Relaxed structures: Ge3HfTi2O9

In Ge3HfTi2O9, every Ti atom was replaced by Nb, Ru or Sn. Each began in the structure of Ge3HfTi2O9, and the atoms and the lattice relaxed within its symmetry.

Ge3HfTi2O9 (P4mm), unstable to distortion according to a learned potential, relaxed in rVV10:
{"group": "P4mm", "cell": {"a": 3.857, "c": 13.4}, "sites": [["Ge", "1a", 0, 0, 0.0535], ["Ge", "1a", 0, 0, 0.4089], ["Ge", "1a", 0, 0, 0.7294], ["Hf", "1b", 0.5, 0.5, 0.2009], ["O", "1b", 0.5, 0.5, 0.3423], ["O", "1b", 0.5, 0.5, 0.6627], ["O", "1b", 0.5, 0.5, 0.9853], ["O", "2c", 0, 0.5, 0.1448], ["O", "2c", 0, 0.5, 0.496], ["O", "2c", 0, 0.5, 0.8178], ["Ti", "1b", 0.5, 0.5, 0.5337], ["Ti", "1b", 0.5, 0.5, 0.8564]]}

Ge3HfSn2O9 (P4mm), held on the lattice of Ge3HfTi2O9, relaxed in rVV10:
{"group": "P4mm", "cell": {"a": 3.856, "c": 13.401}, "sites": [["Ge", "1a", 0, 0, 0.0591], ["Ge", "1a", 0, 0, 0.3896], ["Ge", "1a", 0, 0, 0.7209], ["Hf", "1b", 0.5, 0.5, 0.2014], ["O", "1b", 0.5, 0.5, 0.0095], ["O", "1b", 0.5, 0.5, 0.3446], ["O", "1b", 0.5, 0.5, 0.675], ["O", "2c", 0, 0.5, 0.1529], ["O", "2c", 0, 0.5, 0.4805], ["O", "2c", 0, 0.5, 0.814], ["Sn", "1b", 0.5, 0.5, 0.5303], ["Sn", "1b", 0.5, 0.5, 0.865]]}
